Relaxed structures: YInN2

Biaxial strain was applied to YInN2 in the (001) plane. Positive strain is tensile. The atoms and the rest of the lattice relaxed, so that the only stress is the imposed one.

YInN2 (P4/mmm), -2% biaxial strain in the (001) plane, relaxed in PBEsol (VASP):
{"group": "P4/mmm", "cell": {"a": 3.305, "c": 4.837}, "sites": [["In", "1a", 0, 0, 0], ["N", "1b", 0, 0, 0.5], ["N", "1c", 0.5, 0.5, 0], ["Y", "1d", 0.5, 0.5, 0.5]]}

YInN2 (P4/mmm), -1% biaxial strain in the (001) plane, relaxed in PBEsol (VASP):
{"group": "P4/mmm", "cell": {"a": 3.338, "c": 4.803}, "sites": [["In", "1a", 0, 0, 0], ["N", "1b", 0, 0, 0.5], ["N", "1c", 0.5, 0.5, 0], ["Y", "1d", 0.5, 0.5, 0.5]]}

YInN2 (P4/mmm), +1% biaxial strain in the (001) plane, relaxed in PBEsol (VASP):
{"group": "P4/mmm", "cell": {"a": 3.406, "c": 4.739}, "sites": [["In", "1a", 0, 0, 0], ["N", "1b", 0, 0, 0.5], ["N", "1c", 0.5, 0.5, 0], ["Y", "1d", 0.5, 0.5, 0.5]]}

YInN2 (P4/mmm), +2% biaxial strain in the (001) plane, relaxed in PBEsol (VASP):
{"group": "P4/mmm", "cell": {"a": 3.44, "c": 4.71}, "sites": [["In", "1a", 0, 0, 0], ["N", "1b", 0, 0, 0.5], ["N", "1c", 0.5, 0.5, 0], ["Y", "1d", 0.5, 0.5, 0.5]]}

YInN2 (P4/mmm), +2% biaxial strain in the (001) plane, other dimensions held, relaxed in PBEsol (VASP):
{"group": "P4/mmm", "cell": {"a": 3.44, "c": 4.771}, "sites": [["In", "1a", 0, 0, 0], ["N", "1b", 0, 0, 0.5], ["N", "1c", 0.5, 0.5, 0], ["Y", "1d", 0.5, 0.5, 0.5]]}
